Relaxed structures: Al5PAs2Sb2

In Al5PAs2Sb2, one As atom in 6 (site 1 of 2) was replaced by Si, S or Ge. All runs used one cell of 30 atoms, in which the atoms and the lattice relaxed.

Al5PAs2Sb2 (P1), relaxed in PBE (VASP):
30
Lattice="-1.6015 -4.1562 5.6594 -1.6005 8.3097 5.6577 -9.2058 2.0777 -5.6589" pbc="T T T"
Al -7.913 0 -2.067
Al -7.912 4.155 -2.067
P -8.39 2.077 -0.843
P -8.39 6.232 -0.843
Al -10.69 2.076 -0.131
Al -10.69 6.231 -0.132
Sb -4.5 2.078 0.262
Al -7.035 -2.078 1.139
Al -7.034 2.077 1.138
Al -7.034 6.233 1.138
Sb -11.117 -0.002 1.449
Sb -11.117 4.153 1.448
Sb -11.117 8.309 1.447
Al -2.823 -2.078 2.328
Al -2.823 2.077 2.327
As -7.252 -0.001 2.542
As -7.252 4.155 2.541
As -7.251 8.31 2.54
Al -9.514 4.154 3.592
As -3.166 -0.001 3.674
As -3.166 4.154 3.673
Al -5.559 0 4.382
Al -5.559 4.155 4.381
Al -5.558 8.31 4.38
P -9.991 6.231 4.816
Al -12.291 6.23 5.527
Sb -6.101 2.077 5.92
Sb -6.101 6.232 5.92
Al -4.424 2.076 7.986
As -4.767 4.153 9.332

Si substituting for As (site 1 of 2) in Al5PAs2Sb2 (P1), 1 in 6, relaxed in PBE (VASP):
30
Lattice="-1.6124 -4.1155 5.7049 -1.6109 8.2289 5.7036 -9.2054 2.0568 -5.687" pbc="T T T"
Al -7.904 0.002 -2.057
Al -7.845 4.117 -2.065
P -8.391 2.064 -0.836
P -8.404 6.175 -0.825
Al -10.676 2.04 -0.139
Al -10.696 6.176 -0.134
Sb -4.518 2.082 0.284
Al -7.076 -2.013 1.184
Al -7.064 2.008 1.177
Al -7.044 6.176 1.16
Sb -11.124 0.001 1.512
Sb -11.133 4.105 1.489
Sb -11.135 8.233 1.499
Al -2.843 -2.051 2.34
Al -2.833 2.044 2.336
Si -7.258 0 2.573
As -7.261 4.113 2.565
As -7.259 8.23 2.573
Al -9.517 4.109 3.635
As -3.165 -0.001 3.725
As -3.175 4.109 3.708
Al -5.589 -0.003 4.347
Al -5.575 4.107 4.403
Al -5.58 8.237 4.42
P -10.006 6.159 4.863
Al -12.3 6.18 5.568
Sb -6.118 2.041 5.985
Sb -6.141 6.163 5.983
Al -4.446 2.06 8.05
As -4.792 4.118 9.421

S substituting for As (site 1 of 2) in Al5PAs2Sb2 (P1), 1 in 6, spin-polarized, relaxed in PBE (VASP):
30
Lattice="-1.5912 -4.1581 5.6227 -1.5967 8.3363 5.636 -9.1579 2.0804 -5.624" pbc="T T T"
Al -7.882 0 -2.031
Al -7.875 4.165 -2.016
P -8.333 2.074 -0.836
P -8.323 6.244 -0.849
Al -10.647 2.106 -0.147
Al -10.62 6.24 -0.14
Sb -4.48 2.063 0.258
Al -6.992 -2.094 1.135
Al -6.998 2.112 1.143
Al -7.009 6.255 1.139
Sb -11.021 0.004 1.433
Sb -11.045 8.321 1.444
Sb -11.04 4.173 1.453
Al -2.791 -2.086 2.325
Al -2.786 2.108 2.333
S -7.236 0.002 2.519
As -7.223 4.169 2.537
As -7.229 8.341 2.54
As -3.191 0.004 3.626
Al -9.464 4.188 3.622
As -3.154 4.177 3.658
Al -5.582 0.006 4.348
Al -5.539 4.186 4.364
Al -5.528 8.328 4.351
P -9.938 6.275 4.812
Al -12.232 6.249 5.496
Sb -6.086 2.091 5.87
Sb -6.072 6.27 5.909
Al -4.393 2.082 7.934
As -4.742 4.164 9.269

Ge substituting for As (site 1 of 2) in Al5PAs2Sb2 (P1), 1 in 6, relaxed in PBE (VASP):
30
Lattice="-1.6137 -4.1184 5.71 -1.6119 8.2339 5.7082 -9.2148 2.0582 -5.6926" pbc="T T T"
Al -7.913 0 -2.063
Al -7.876 4.121 -2.064
P -8.402 2.063 -0.839
P -8.416 6.182 -0.824
Al -10.685 2.041 -0.138
Al -10.709 6.181 -0.134
Sb -4.517 2.082 0.285
Al -7.077 -2.035 1.168
Al -7.065 2.029 1.164
Al -7.052 6.179 1.16
Sb -11.141 0 1.51
Sb -11.146 4.108 1.488
Sb -11.149 8.239 1.5
Al -2.848 -2.054 2.342
Al -2.837 2.045 2.341
Ge -7.26 -0.002 2.576
As -7.269 4.117 2.57
As -7.266 8.232 2.576
Al -9.529 4.108 3.633
As -3.16 -0.001 3.729
As -3.177 4.113 3.711
Al -5.576 0.001 4.372
Al -5.578 4.107 4.405
Al -5.584 8.241 4.422
P -10.019 6.16 4.861
Al -12.311 6.181 5.572
Sb -6.124 2.048 5.997
Sb -6.142 6.164 5.984
Al -4.45 2.064 8.06
As -4.796 4.123 9.432
